Relaxed structures: Mg2Ge4S3Se3

In Mg2Ge4S3Se3, a fraction x of the S atoms was replaced by Te. Every composition used one cell of 12 atoms with 3 of these sites, and the atoms and the lattice relaxed.

Mg2Ge4S3Se3 (Cm), relaxed in PBEsol (our DFT code):
{"group": "Cm", "cell": {"a": 19.898, "b": 3.851, "c": 6.679, "beta": 109.59}, "sites": [["Ge", "2a", 0.1646, 0.5, 0.3384], ["Ge", "2a", 0.1686, 0, 0.8403], ["Ge", "2a", 0.3306, 0.5, 0.1837], ["Ge", "2a", 0.3367, 0, 0.659], ["Mg", "2a", 0.0009, 0.5, 0.4955], ["Mg", "2a", 0.4996, 0.5, 0.004], ["S", "2a", 0.0807, 0, 0.4105], ["S", "2a", 0.2482, 0, 0.2478], ["S", "2a", 0.4214, 0.5, 0.5807], ["Se", "2a", 0.0788, 0.5, 0.908], ["Se", "2a", 0.252, 0.5, 0.7482], ["Se", "2a", 0.4178, 0, 0.0838]]}

Mg2Ge4S3Se3 (Cm), relaxed in r2SCAN (GPAW):
{"group": "Cm", "cell": {"a": 20.014, "b": 3.864, "c": 6.958, "beta": 109.65}, "sites": [["Ge", "2a", 0.1608, 0.5, 0.9651], ["Ge", "2a", 0.1714, 0, 0.4653], ["Ge", "2a", 0.3327, 0.5, 0.4591], ["Ge", "2a", 0.333, 0, 0.9788], ["Mg", "2a", 0.0017, 0, 0.0007], ["Mg", "2a", 0.4974, 0, 0.5041], ["S", "2a", 0.0796, 0, 0.7701], ["S", "2a", 0.2503, 0, 0.2601], ["S", "2a", 0.4231, 0.5, 0.2917], ["Se", "2a", 0.0789, 0.5, 0.2664], ["Se", "2a", 0.2505, 0.5, 0.7613], ["Se", "2a", 0.4206, 0, 0.7773]]}

Mg2Ge4Te2SSe3 (Cm), relaxed in r2SCAN (GPAW):
{"group": "Cm", "cell": {"a": 20.735, "b": 4.013, "c": 7.229, "beta": 107.07}, "sites": [["Ge", "2a", 0.16, 0, 0.5356], ["Ge", "2a", 0.1721, 0.5, 0.056], ["Ge", "2a", 0.3294, 0, 0.0324], ["Ge", "2a", 0.3435, 0.5, 0.5308], ["Mg", "2a", 0.0105, 0.5, 0.521], ["Mg", "2a", 0.0119, 0, 0.9811], ["S", "2a", 0.0713, 0, 0.7067], ["Se", "2a", 0.073, 0.5, 0.2092], ["Se", "2a", 0.2466, 0, 0.2448], ["Se", "2a", 0.4184, 0, 0.7202], ["Te", "2a", 0.2448, 0.5, 0.7401], ["Te", "2a", 0.4184, 0.5, 0.2221]]}

Mg2Ge4Te3Se3 (Cm), relaxed in r2SCAN (GPAW):
{"group": "Cm", "cell": {"a": 21.027, "b": 4.083, "c": 7.461, "beta": 109.18}, "sites": [["Ge", "2a", 0.164, 0, 0.8551], ["Ge", "2a", 0.1743, 0.5, 0.3871], ["Ge", "2a", 0.3318, 0, 0.6992], ["Ge", "2a", 0.3349, 0.5, 0.1738], ["Mg", "2a", 0.0098, 0.5, 0.5461], ["Mg", "2a", 0.4973, 0.5, 0.9923], ["Se", "2a", 0.0816, 0.5, 0.9045], ["Se", "2a", 0.2473, 0.5, 0.7379], ["Se", "2a", 0.418, 0, 0.0295], ["Te", "2a", 0.0771, 0, 0.3902], ["Te", "2a", 0.2498, 0, 0.2303], ["Te", "2a", 0.4142, 0.5, 0.5541]]}
